Relaxed structures: Ca2CoPtN

In Ca2CoPtN, every Ca atom was replaced by Cd or Ba. Each began in the structure of Ca2CoPtN, and the atoms and the lattice relaxed within its symmetry.

Ca2CoPtN (P4/mmm), relaxed in r2SCAN (our DFT code):
{"group": "P4/mmm", "cell": {"a": 4.987, "c": 3.456}, "sites": [["Ca", "2e", 0, 0.5, 0.5], ["Co", "1a", 0, 0, 0], ["N", "1b", 0, 0, 0.5], ["Pt", "1c", 0.5, 0.5, 0]]}

Ca2CoPtN (P4/mmm), relaxed in TM (VASP):
{"group": "P4/mmm", "cell": {"a": 4.962, "c": 3.465}, "sites": [["Ca", "2e", 0, 0.5, 0.5], ["Co", "1a", 0, 0, 0], ["N", "1b", 0, 0, 0.5], ["Pt", "1c", 0.5, 0.5, 0]]}

Ca2CoPtN (P4/mmm), relaxed in HSE06 (our DFT code):
{"group": "P4/mmm", "cell": {"a": 5.025, "c": 3.439}, "sites": [["Ca", "2e", 0, 0.5, 0.5], ["Co", "1a", 0, 0, 0], ["N", "1b", 0, 0, 0.5], ["Pt", "1c", 0.5, 0.5, 0]]}

Ca2CoPtN (P4/mmm), relaxed in HSEsol (our DFT code):
{"group": "P4/mmm", "cell": {"a": 4.963, "c": 3.413}, "sites": [["Ca", "2e", 0, 0.5, 0.5], ["Co", "1a", 0, 0, 0], ["N", "1b", 0, 0, 0.5], ["Pt", "1c", 0.5, 0.5, 0]]}

Cd2CoPtN (P4/mmm), unstable to distortion according to a learned potential, relaxed in PBEsol (our DFT code):
{"group": "P4/mmm", "cell": {"a": 4.662, "c": 3.399}, "sites": [["Cd", "2e", 0, 0.5, 0.5], ["Co", "1a", 0, 0, 0], ["N", "1b", 0, 0, 0.5], ["Pt", "1c", 0.5, 0.5, 0]]}

Cd2CoPtN (P4/mmm), unstable to distortion according to a learned potential, relaxed in TM (VASP):
{"group": "P4/mmm", "cell": {"a": 4.674, "c": 3.414}, "sites": [["Cd", "2e", 0, 0.5, 0.5], ["Co", "1a", 0, 0, 0], ["N", "1b", 0, 0, 0.5], ["Pt", "1c", 0.5, 0.5, 0]]}

Cd2CoPtN (P4/mmm), unstable to distortion according to a learned potential, relaxed in HSE06 (our DFT code):
{"group": "P4/mmm", "cell": {"a": 4.745, "c": 3.371}, "sites": [["Cd", "2e", 0, 0.5, 0.5], ["Co", "1a", 0, 0, 0], ["N", "1b", 0, 0, 0.5], ["Pt", "1c", 0.5, 0.5, 0]]}

Cd2CoPtN (P4/mmm), unstable to distortion according to a learned potential, relaxed in HSEsol (our DFT code):
{"group": "P4/mmm", "cell": {"a": 4.672, "c": 3.352}, "sites": [["Cd", "2e", 0, 0.5, 0.5], ["Co", "1a", 0, 0, 0], ["N", "1b", 0, 0, 0.5], ["Pt", "1c", 0.5, 0.5, 0]]}

Ba2CoPtN (P4/mmm), not the ground state, unstable to distortion according to a learned potential, relaxed in PBEsol (our DFT code) (doubtful):
{"group": "P4/mmm", "cell": {"a": 5.595, "c": 3.471}, "sites": [["Ba", "2e", 0, 0.5, 0.5], ["Co", "1a", 0, 0, 0], ["N", "1b", 0, 0, 0.5], ["Pt", "1c", 0.5, 0.5, 0]]}

Ba2CoPtN (P4/mmm), not the ground state, unstable to distortion according to a learned potential, relaxed in TM (VASP) (doubtful):
{"group": "P4/mmm", "cell": {"a": 5.624, "c": 3.494}, "sites": [["Ba", "2e", 0, 0.5, 0.5], ["Co", "1a", 0, 0, 0], ["N", "1b", 0, 0, 0.5], ["Pt", "1c", 0.5, 0.5, 0]]}

Ba2CoPtN (P4/mmm), not the ground state, unstable to distortion according to a learned potential, relaxed in HSE06 (our DFT code) (doubtful):
{"group": "P4/mmm", "cell": {"a": 5.679, "c": 3.491}, "sites": [["Ba", "2e", 0, 0.5, 0.5], ["Co", "1a", 0, 0, 0], ["N", "1b", 0, 0, 0.5], ["Pt", "1c", 0.5, 0.5, 0]]}

Ba2CoPtN (P4/mmm), not the ground state, unstable to distortion according to a learned potential, relaxed in HSEsol (our DFT code) (doubtful):
{"group": "P4/mmm", "cell": {"a": 5.607, "c": 3.455}, "sites": [["Ba", "2e", 0, 0.5, 0.5], ["Co", "1a", 0, 0, 0], ["N", "1b", 0, 0, 0.5], ["Pt", "1c", 0.5, 0.5, 0]]}

Ba2CoPtN (P4/mmm), held on the lattice of Ca2CoPtN, spin-polarized, relaxed in r2SCAN (our DFT code):
{"group": "P4/mmm", "cell": {"a": 4.987, "c": 3.456}, "sites": [["Ba", "2e", 0, 0.5, 0.5], ["Co", "1a", 0, 0, 0], ["N", "1b", 0, 0, 0.5], ["Pt", "1c", 0.5, 0.5, 0]]}

Ba2CoPtN (P4/mmm), held on the lattice of Ca2CoPtN, spin-polarized, relaxed in PBEsol (our DFT code):
{"group": "P4/mmm", "cell": {"a": 4.937, "c": 3.444}, "sites": [["Ba", "2e", 0, 0.5, 0.5], ["Co", "1a", 0, 0, 0], ["N", "1b", 0, 0, 0.5], ["Pt", "1c", 0.5, 0.5, 0]]}

Ba2CoPtN (P4/mmm), held on the lattice of Ca2CoPtN, spin-polarized, relaxed in TM (VASP):
{"group": "P4/mmm", "cell": {"a": 4.962, "c": 3.465}, "sites": [["Ba", "2e", 0, 0.5, 0.5], ["Co", "1a", 0, 0, 0], ["N", "1b", 0, 0, 0.5], ["Pt", "1c", 0.5, 0.5, 0]]}
